Relaxed structures: FeAl

Biaxial strain was applied to FeAl in the (111) plane. Positive strain is tensile. The atoms and the rest of the lattice relaxed, so that the only stress is the imposed one.

FeAl (Pm-3m), spin-polarized, relaxed in rev-vdW-DF2 (VASP):
{"group": "Pm-3m", "cell": {"a": 2.859}, "sites": [["Al", "1b", 0.5, 0.5, 0.5], ["Fe", "1a", 0, 0, 0]]}

FeAl (Pm-3m), spin-polarized, relaxed in r2SCAN (GPAW) (doubtful):
{"group": "Pm-3m", "cell": {"a": 2.93}, "sites": [["Al", "1b", 0.5, 0.5, 0.5], ["Fe", "1a", 0, 0, 0]]}

FeAl (Pm-3m), -0.8% biaxial strain in the (111) plane, spin-polarized, relaxed in PBEsol (our DFT code):
{"group": "R-3m", "cell": {"a": 3.992, "c": 4.947}, "sites": [["Al", "3b", 0, 0, 0.5], ["Fe", "3a", 0, 0, 0]]}

FeAl (Pm-3m), -0.8% biaxial strain in the (111) plane, spin-polarized, relaxed in rev-vdW-DF2 (VASP):
{"group": "R-3m", "cell": {"a": 4.011, "c": 4.971}, "sites": [["Al", "3b", 0, 0, 0.5], ["Fe", "3a", 0, 0, 0]]}

FeAl (Pm-3m), -0.8% biaxial strain in the (111) plane, spin-polarized, relaxed in r2SCAN (GPAW) (doubtful):
{"group": "R-3m", "cell": {"a": 4.11, "c": 5.164}, "sites": [["Al", "3b", 0, 0, 0.5], ["Fe", "3a", 0, 0, 0]]}

FeAl (Pm-3m), +0.8% biaxial strain in the (111) plane, spin-polarized, relaxed in PBEsol (our DFT code):
{"group": "R-3m", "cell": {"a": 4.056, "c": 4.911}, "sites": [["Al", "3b", 0, 0, 0.5], ["Fe", "3a", 0, 0, 0]]}

FeAl (Pm-3m), +0.8% biaxial strain in the (111) plane, spin-polarized, relaxed in rev-vdW-DF2 (VASP):
{"group": "R-3m", "cell": {"a": 4.075, "c": 4.934}, "sites": [["Al", "3b", 0, 0, 0.5], ["Fe", "3a", 0, 0, 0]]}

FeAl (Pm-3m), +0.8% biaxial strain in the (111) plane, spin-polarized, relaxed in r2SCAN (GPAW) (doubtful):
{"group": "R-3m", "cell": {"a": 4.176, "c": 4.96}, "sites": [["Al", "3b", 0, 0, 0.5], ["Fe", "3a", 0, 0, 0]]}

FeAl (Pm-3m), +1.6% biaxial strain in the (111) plane, spin-polarized, relaxed in PBEsol (our DFT code):
{"group": "R-3m", "cell": {"a": 4.088, "c": 4.896}, "sites": [["Al", "3b", 0, 0, 0.5], ["Fe", "3a", 0, 0, 0]]}

FeAl (Pm-3m), +1.6% biaxial strain in the (111) plane, spin-polarized, relaxed in rev-vdW-DF2 (VASP):
{"group": "R-3m", "cell": {"a": 4.108, "c": 4.918}, "sites": [["Al", "3b", 0, 0, 0.5], ["Fe", "3a", 0, 0, 0]]}

FeAl (Pm-3m), +1.6% biaxial strain in the (111) plane, spin-polarized, relaxed in r2SCAN (GPAW) (doubtful):
{"group": "R-3m", "cell": {"a": 4.209, "c": 4.954}, "sites": [["Al", "3b", 0, 0, 0.5], ["Fe", "3a", 0, 0, 0]]}

FeAl (Pm-3m), +1.6% biaxial strain in the (111) plane, other dimensions held, spin-polarized, relaxed in PBEsol (our DFT code):
{"group": "R-3m", "cell": {"a": 4.088, "c": 4.928}, "sites": [["Al", "3b", 0, 0, 0.5], ["Fe", "3a", 0, 0, 0]]}

FeAl (Pm-3m), +1.6% biaxial strain in the (111) plane, other dimensions held, spin-polarized, relaxed in rev-vdW-DF2 (VASP):
{"group": "R-3m", "cell": {"a": 4.108, "c": 4.952}, "sites": [["Al", "3b", 0, 0, 0.5], ["Fe", "3a", 0, 0, 0]]}

FeAl (Pm-3m), +1.6% biaxial strain in the (111) plane, other dimensions held, spin-polarized, relaxed in r2SCAN (GPAW) (doubtful):
{"group": "R-3m", "cell": {"a": 4.209, "c": 5.074}, "sites": [["Al", "3b", 0, 0, 0.5], ["Fe", "3a", 0, 0, 0]]}
